Relaxed structures: Cd3TeO6

The amount of N in Cd3TeO6 was varied, by putting it in place of one O atom (site 2 of 3) in cells of 40 and 20 atoms. In each cell the atoms and the lattice relaxed.

N substituting for O (site 2 of 3) in Cd3TeO6 (P21/c), 4.17% N, spin-polarized, relaxed in PBEsol (VASP):
40
Lattice="5.5146 0.002 -5.6598 5.5325 -0.0066 5.6774 0.0099 -8.0794 0.0062" pbc="T T T"
O 4.589 -0.692 -4.106
O 4.369 -3.663 -3.813
O 7.618 -2.222 -3.214
Cd 5.586 -5.973 -3.126
Cd 8.286 -8.065 -2.818
Te 2.761 -4.048 -2.81
Te 8.257 -4.038 -2.78
Cd 5.424 -2.099 -2.558
O 3.444 -5.848 -2.393
O 6.635 -4.45 -1.807
O 6.471 -7.368 -1.591
O 3.684 -3.379 -1.231
O 9.072 -3.535 -1.073
O 9.509 -0.526 -1.064
O 3.945 -0.42 -1.04
O 0.719 -1.814 -0.412
O 6.208 -1.774 -0.449
Cd 8.218 -6.063 -0.257
Cd 2.696 -6.097 -0.244
Te 5.544 -8.059 -0.02
Cd 11.035 -4.02 0.012
Cd 5.524 -4.009 0.051
Cd 2.864 -1.946 0.28
Cd 8.342 -1.931 0.287
O 4.864 -6.273 0.433
O 10.366 -6.318 0.399
O 1.612 -7.656 0.993
O 7.162 -7.674 0.983
O 1.8 -4.706 1.285
O 7.331 -4.744 1.317
O 4.594 -0.646 1.554
N 4.406 -3.505 1.887
O 7.644 -2.252 2.435
Cd 5.624 -6.009 2.589
Cd 8.32 -8.062 2.83
Cd 5.493 -2.029 3.124
O 3.452 -5.852 3.224
O 6.722 -4.512 3.907
O 6.466 -7.463 4.059
Te 5.543 -0.026 5.656

N substituting for O (site 2 of 3) in Cd3TeO6 (P21/c), 8.33% N, spin-polarized, relaxed in PBEsol (VASP):
20
Lattice="-5.5397 0.0084 -0.0205 -0.0209 0.0067 -5.6642 0.0189 -8.098 0.0096" pbc="T T T"
Cd -0.035 -3.978 -5.627
Cd -2.72 -1.895 -5.403
O -0.674 -6.308 -5.29
O -3.899 -7.678 -4.757
O -3.765 -4.73 -4.336
O -0.958 -0.657 -4.161
N -1.097 -3.57 -3.733
O -3.409 -2.23 -3.224
Cd -5.47 -5.974 -3.14
Cd -2.75 -8.045 -2.867
Te -2.798 -4.049 -2.77
Cd -0.062 -2.008 -2.568
O -2.078 -5.864 -2.431
O -4.387 -4.527 -1.764
O -4.615 -7.455 -1.693
O -1.996 -3.543 -1.062
O -1.534 -0.515 -1.125
O -4.827 -1.789 -0.466
Cd -2.818 -6.024 -0.247
Te -5.506 -8.086 -0.078
